Orthorhombic Al3In2P2Sb3 from first principles

This crystal was derived from In5As2Sb3 (Imm2; itself made from InSb by substitution) by replacing As by P, then replacing 60% of the In by Al in an ordered pattern.

How was it computed?
VASP relaxed the cell in r2SCAN, with PBE PAW potentials (Al, P, In_d, Sb), a 450 eV cutoff, Gaussian smearing of 0.02 eV. That geometry also served for the hybrid HSE06 (VASP).

Computing times, on virtual CPUs of a shared Intel Xeon server
Method | k-points | One run
r2SCAN (VASP) | 6×6×6 | 5.5 min on 2 CPUs
rSCAN (VASP) | 6×6×6 | 10 min on 1 CPU
SCAN+rVV10 (VASP) | 6×6×6 | 13 min on 1 CPU
HSE06 (VASP) | 3×3×3 | 2.7 min on 8 CPUs
HSE12s (VASP) | 3×3×3 | 4.3 min on 8 CPUs
One run is the wall time to compute the 10-atom cell from scratch, at fixed geometry with those k-points, plus any analysis of its bands, orbitals and charges, which differs between methods.

Spin-orbit coupling is left out of the properties listed below, though the crystal holds Sb. The formation energy's elemental references include orthorhombic P.

Where are the atoms?
The crystal is orthorhombic (Imm2). Its primitive cell in JSON:
{"lattice_angstrom": [[-4.2996, 0.0, 0.0], [0.0, 0.0, -6.0567], [2.1498, -10.5915, -3.0283]], "species": ["P", "P", "In", "In", "Al", "Al", "Al", "Sb", "Sb", "Sb"], "fractional": [[0.5954, 0.6351, 0.1908], [0.4046, 0.8259, 0.8092], [0.1028, 0.8681, 0.2056], [0.8972, 0.0738, 0.7944], [0.6893, 0.3283, 0.3786], [0.3107, 0.7069, 0.6214], [0.5, 0.5196, 0.0], [0.2056, 0.059, 0.4112], [0.7944, 0.4702, 0.5888], [0.0, 0.263, 0.0]]}

What does the calculation predict?
Property | Method and value
Band gap (eV) | r2SCAN gives 1.09, HSE06 gives 1.46
Formation energy (eV/atom) | r2SCAN gives −0.350
Volume per atom (Å³) | r2SCAN gives 27.58
Harmonic-mean hole mass (m_e) | r2SCAN gives 0.19

In r2SCAN the valence edge is mainly Sb p. PBEsol in the program VASP disagrees on the formation energy, giving −0.194 eV/atom. Local-orbital LDA in the program SIESTA disagrees on the band gap, giving 0.66 eV.

What is known of its stability?
At 0 K, the machine-learned potential PET-OMat-S finds no imaginary vibration in a supercell of 80 atoms. Its r2SCAN energy of mixing from In5P2Sb3 and Al5P2Sb3 in the Imm2 structure is −5 meV/atom.